Relaxed structures: NaPrO2

In NaPrO2, a fraction x of the O atoms was replaced by S. Every composition used one cell of 16 atoms with 8 of these sites, and the atoms and the lattice relaxed.

NaPrO2 (I41/amd), spin-polarized, relaxed in PBEsol (VASP):
{"group": "I4_1/amd", "origin": 2, "cell": {"a": 4.706, "c": 10.72}, "sites": [["Na", "4a", 0, 0.25, 0.875], ["O", "8e", 0, 0.25, 0.1551], ["Pr", "4b", 0, 0.25, 0.375]]}

NaPrS2 (Fddd), spin-polarized, relaxed in PBEsol (VASP):
{"group": "Fddd", "origin": 2, "cell": {"a": 7.947, "b": 7.948, "c": 11.837}, "sites": [["Na", "8a", 0.125, 0.125, 0.125], ["Pr", "8b", 0.125, 0.125, 0.625], ["S", "16g", 0.125, 0.125, 0.3908]]}
